Relaxed structures: MnGeSe4

In MnGeSe4, the spins of the Mn atoms were started parallel, alternating in sign from one plane of Mn to the next, or absent. Indices refer to the conventional cell of the ordered crystal (P2/m). The atoms, the lattice and the sizes of the moments relaxed in each state.

MnGeSe4 (P2/m), spins ferromagnetic, relaxed in rev-vdW-DF2 (VASP):
{"group": "P2/m", "cell": {"a": 6.173, "b": 3.521, "c": 6.338, "beta": 109.4}, "sites": [["Ge", "1f", 0, 0.5, 0.5], ["Mn", "1a", 0, 0, 0], ["Se", "2m", 0.2505, 0, 0.77], ["Se", "2n", 0.2422, 0.5, 0.2372]]}

MnGeSe4 (P2/m), spins alternating (001) planes, relaxed in rev-vdW-DF2 (VASP):
{"group": "P2/m", "cell": {"a": 6.183, "b": 3.504, "c": 6.37, "beta": 109.84}, "sites": [["Ge", "1f", 0, 0.5, 0.5], ["Mn", "1a", 0, 0, 0], ["Se", "2m", 0.2502, 0, 0.7738], ["Se", "2n", 0.2431, 0.5, 0.2393]]}

MnGeSe4 (P2/m), spins alternating (010) planes, relaxed in rev-vdW-DF2 (VASP):
{"group": "P2/m", "cell": {"a": 6.241, "b": 3.48, "c": 6.364, "beta": 109.33}, "sites": [["Ge", "1f", 0, 0.5, 0.5], ["Mn", "1a", 0, 0, 0], ["Se", "2m", 0.2485, 0, 0.7715], ["Se", "2n", 0.2422, 0.5, 0.2381]]}

MnGeSe4 (P2/m), spins alternating (100) planes, relaxed in rev-vdW-DF2 (VASP):
{"group": "P2/m", "cell": {"a": 6.155, "b": 3.517, "c": 6.363, "beta": 109.86}, "sites": [["Ge", "1f", 0, 0.5, 0.5], ["Mn", "1a", 0, 0, 0], ["Se", "2m", 0.2514, 0, 0.7728], ["Se", "2n", 0.2427, 0.5, 0.2387]]}

MnGeSe4 (P2/m), no spin, relaxed in rev-vdW-DF2 (VASP):
{"group": "P2/m", "cell": {"a": 6.054, "b": 3.361, "c": 6.495, "beta": 109.84}, "sites": [["Ge", "1f", 0, 0.5, 0.5], ["Mn", "1a", 0, 0, 0], ["Se", "2m", 0.2553, 0, 0.7922], ["Se", "2n", 0.2431, 0.5, 0.2422]]}
